Trigonal Co2AsO6 from first principles

This crystal was modelled from Co2BiO6 (P-31m) by replacing Bi by As.

VASP relaxed the cell in r2SCAN, with PBE PAW potentials (O, Co, As), a 520 eV cutoff, Gaussian smearing of 0.1 eV. A copy was also relaxed with PBEsol (VASP) and the machine-learned potential PET-OMat-S.

Computing times, on virtual CPUs of a shared Intel Xeon server
Method | k-points | One run
r2SCAN (VASP) | 7×7×7 | not given
r2SCAN (GPAW) | 7×7×7 | 2.9 min on 8 CPUs
PBEsol (VASP) | 7×7×7 | not given
r2SCAN-L (VASP) | 7×7×7 | not given
HSE06 (VASP) | 4×4×4 | not given
PET-OMat-S | n/a | under 1 s on 1 CPU
PBEsol+DMFT (w2dynamics) | 12×12×12 | not given
One run is the wall time to compute the 9-atom cell from scratch, at fixed geometry with those k-points, plus any analysis of its bands, orbitals and charges, which differs between methods. DMFT's k-points and times are for primitive cells, which can have fewer atoms, and one run covers its bands and all the iterations of its loop.

The density of states is a broadened average over interpolated bands, and can be 20% or more from the value at the Fermi level itself. The spins were started parallel, and another order may lie lower.

{"space_group": "P-31m (No. 162)", "abc_angstrom": [4.67, 4.67, 4.074], "angles": [90, 90, 120], "sites": [["O", "6k", 0, 0.3366, 0.2456], ["Co", "2d", 0.3333, 0.6667, 0.5], ["As", "1a", 0, 0, 0]]}

At 0 K, PET-OMat-S finds no imaginary vibration in a supercell of 72 atoms.

Property | r2SCAN | PBEsol | PET-OMat-S
Formation energy (eV/atom) | −1.149 | −1.071 | n/a
Spin moment per atom (μB) | 0.11 | 0.12 | n/a
Volume per atom (Å³) | 8.55 | 8.63 | 8.88
Bulk modulus (GPa) | n/a | n/a | 207
Density of states at E_F (states/eV per atom) | 0.46 | 0.60 | n/a

It has no band gap in r2SCAN, and the states at the Fermi level are mainly Co d and O p. Dynamical mean-field theory (PBEsol+DMFT in w2dynamics; U = 8.1 eV and J = 0.88 eV on Co d; a static U of 2 eV on As p and 8 eV on O p) describes the paramagnet at 600 K. Such results depend on U and J, and some true Mott insulators stay metals. The paramagnet is a Fermi liquid. It has a mass enhancement of 1.6 and no large unscreened d moment.